Relaxed structures: Mo3CrN4

In Mo3CrN4 at 10 GPa, every Mo atom was replaced by Zr, Ta or W. Each began in the structure of Mo3CrN4, and the atoms and the lattice relaxed at 10 GPa within its symmetry.

Zr3CrN4 (C2/m), at 10 GPa, spin-polarized, relaxed in PBEsol:
{"group": "C2/m", "cell": {"a": 5.261, "b": 3.058, "c": 10.863, "beta": 90.08}, "sites": [["Cr", "2a", 0, 0, 0], ["N", "4i", 0.1639, 0.5, 0.1066], ["N", "4i", 0.1663, 0.5, 0.6306], ["Zr", "2c", 0, 0, 0.5], ["Zr", "4i", 0.0007, 0, 0.7622]]}

Ta3CrN4 (C2/m), at 10 GPa, spin-polarized, relaxed in PBEsol:
{"group": "C2/m", "cell": {"a": 4.912, "b": 2.837, "c": 11.186, "beta": 90.07}, "sites": [["Cr", "2a", 0, 0, 0], ["N", "4i", 0.1663, 0.5, 0.3696], ["N", "4i", 0.167, 0.5, 0.8904], ["Ta", "2c", 0, 0, 0.5], ["Ta", "4i", 0.0007, 0, 0.7612]]}

W3CrN4 (C2/m), at 10 GPa, spin-polarized, relaxed in PBEsol:
{"group": "C2/m", "cell": {"a": 4.816, "b": 2.778, "c": 11.069, "beta": 90.04}, "sites": [["Cr", "2a", 0, 0, 0], ["N", "4i", 0.1663, 0.5, 0.3701], ["N", "4i", 0.1668, 0.5, 0.8885], ["W", "2c", 0, 0, 0.5], ["W", "4i", 0.0007, 0, 0.76]]}
